Relaxed structures: Li2ZrTeO6

In Li2ZrTeO6, one Li atom in 8 (site 1 of 2) was replaced by Mg, Zn or Hg. All runs used one cell of 40 atoms, in which the atoms and the lattice relaxed.

Mg substituting for Li (site 1 of 2) in Li2ZrTeO6 (R3), 1 in 8, relaxed in r2SCAN (VASP):
{"group": "R3", "cell": {"a": 10.369, "c": 14.01}, "sites": [["Li", "3a", 0, 0, 0.7913], ["Li", "9b", 0.1662, 0.3361, 0.1197], ["Li", "9b", 0.1693, 0.3388, 0.6068], ["Mg", "3a", 0, 0, 0.2915], ["O", "9b", 0.0016, 0.3159, 0.2329], ["O", "9b", 0.0091, 0.1536, 0.4003], ["O", "9b", 0.0104, 0.6539, 0.4151], ["O", "9b", 0.0153, 0.1895, 0.7451], ["O", "9b", 0.0252, 0.854, 0.905], ["O", "9b", 0.1546, 0.6721, 0.9043], ["O", "9b", 0.1713, 0.1562, 0.571], ["O", "9b", 0.1776, 0.4855, 0.7434], ["Te", "3a", 0, 0, 0.4986], ["Te", "9b", 0.166, 0.3342, 0.8298], ["Zr", "3a", 0, 0, 0.0015], ["Zr", "9b", 0.1694, 0.8283, 0.3349]]}

Mg substituting for Li (site 1 of 2) in Li2ZrTeO6 (R3), 1 in 8, relaxed in PBEsol (VASP):
{"group": "R3", "cell": {"a": 10.397, "c": 13.998}, "sites": [["Li", "3a", 0, 0, 0.7904], ["Li", "9b", 0.1658, 0.336, 0.1187], ["Li", "9b", 0.1687, 0.3382, 0.6071], ["Mg", "3a", 0, 0, 0.2911], ["O", "9b", 0.0028, 0.3162, 0.2335], ["O", "9b", 0.0099, 0.1541, 0.4004], ["O", "9b", 0.0109, 0.655, 0.4147], ["O", "9b", 0.0146, 0.1893, 0.7444], ["O", "9b", 0.0245, 0.8546, 0.9056], ["O", "9b", 0.1535, 0.6708, 0.905], ["O", "9b", 0.1723, 0.1565, 0.5716], ["O", "9b", 0.1781, 0.4864, 0.743], ["Te", "3a", 0, 0, 0.4988], ["Te", "9b", 0.1661, 0.3341, 0.8301], ["Zr", "3a", 0, 0, 0.0013], ["Zr", "9b", 0.1692, 0.8283, 0.3347]]}

Zn substituting for Li (site 1 of 2) in Li2ZrTeO6 (R3), 1 in 8, relaxed in r2SCAN (VASP):
{"group": "R3", "cell": {"a": 10.375, "c": 13.996}, "sites": [["Li", "3a", 0, 0, 0.7903], ["Li", "9b", 0.1665, 0.3339, 0.1191], ["Li", "9b", 0.1673, 0.8322, 0.6073], ["O", "9b", 0.01, 0.1534, 0.4068], ["O", "9b", 0.0107, 0.6542, 0.4128], ["O", "9b", 0.0131, 0.1876, 0.7448], ["O", "9b", 0.0184, 0.3516, 0.9027], ["O", "9b", 0.0216, 0.8517, 0.9047], ["O", "9b", 0.1512, 0.6691, 0.9044], ["O", "9b", 0.1662, 0.1497, 0.57], ["O", "9b", 0.1772, 0.487, 0.7448], ["Te", "3a", 0, 0, 0.4961], ["Te", "9b", 0.001, 0.4992, 0.4959], ["Zn", "3a", 0, 0, 0.2789], ["Zr", "3a", 0, 0, 0.0006], ["Zr", "9b", 0.1698, 0.8299, 0.3341]]}

Zn substituting for Li (site 1 of 2) in Li2ZrTeO6 (R3), 1 in 8, relaxed in PBEsol (VASP):
{"group": "R3", "cell": {"a": 10.402, "c": 13.987}, "sites": [["Li", "3a", 0, 0, 0.7895], ["Li", "9b", 0.1665, 0.334, 0.1178], ["Li", "9b", 0.1681, 0.3363, 0.6071], ["O", "9b", 0.0015, 0.3156, 0.2365], ["O", "9b", 0.0104, 0.1541, 0.4065], ["O", "9b", 0.0113, 0.6553, 0.4126], ["O", "9b", 0.0119, 0.1873, 0.7444], ["O", "9b", 0.0215, 0.8527, 0.9054], ["O", "9b", 0.1511, 0.668, 0.9051], ["O", "9b", 0.1676, 0.1508, 0.571], ["O", "9b", 0.1775, 0.4877, 0.7439], ["Te", "3a", 0, 0, 0.4968], ["Te", "9b", 0.0008, 0.4989, 0.4961], ["Zn", "3a", 0, 0, 0.28], ["Zr", "3a", 0, 0, 0.0006], ["Zr", "9b", 0.1695, 0.8299, 0.334]]}

Hg substituting for Li (site 1 of 2) in Li2ZrTeO6 (R3), 1 in 8, relaxed in r2SCAN (VASP):
{"group": "R3", "cell": {"a": 10.503, "c": 14.012}, "sites": [["Hg", "3a", 0, 0, 0.2525], ["Li", "3a", 0, 0, 0.7937], ["Li", "9b", 0.0015, 0.5059, 0.2712], ["Li", "9b", 0.1623, 0.8268, 0.1175], ["O", "9b", 0.0015, 0.7946, 0.2363], ["O", "9b", 0.01, 0.1842, 0.7459], ["O", "9b", 0.0126, 0.6966, 0.7422], ["O", "9b", 0.0145, 0.1563, 0.4123], ["O", "9b", 0.0175, 0.854, 0.9051], ["O", "9b", 0.0226, 0.3486, 0.9078], ["O", "9b", 0.1627, 0.1422, 0.5692], ["O", "9b", 0.1777, 0.0248, 0.0841], ["Te", "3a", 0, 0, 0.4951], ["Te", "9b", 0.0087, 0.5038, 0.4957], ["Zr", "3a", 0, 0, 0.0022], ["Zr", "9b", 0.167, 0.3404, 0.3341]]}

Hg substituting for Li (site 1 of 2) in Li2ZrTeO6 (R3), 1 in 8, relaxed in PBEsol (VASP):
{"group": "R3", "cell": {"a": 10.526, "c": 13.996}, "sites": [["Hg", "3a", 0, 0, 0.253], ["Li", "3a", 0, 0, 0.7915], ["Li", "9b", 0.0009, 0.5046, 0.2701], ["Li", "9b", 0.1632, 0.8279, 0.1167], ["O", "9b", 0.0026, 0.7963, 0.2371], ["O", "9b", 0.0089, 0.1837, 0.7455], ["O", "9b", 0.0113, 0.6956, 0.7424], ["O", "9b", 0.015, 0.1574, 0.4122], ["O", "9b", 0.0175, 0.8544, 0.9061], ["O", "9b", 0.0219, 0.3498, 0.9083], ["O", "9b", 0.164, 0.143, 0.5703], ["O", "9b", 0.1769, 0.0242, 0.0832], ["Te", "3a", 0, 0, 0.4956], ["Te", "9b", 0.0083, 0.5035, 0.4958], ["Zr", "3a", 0, 0, 0.0023], ["Zr", "9b", 0.1669, 0.34, 0.3341]]}
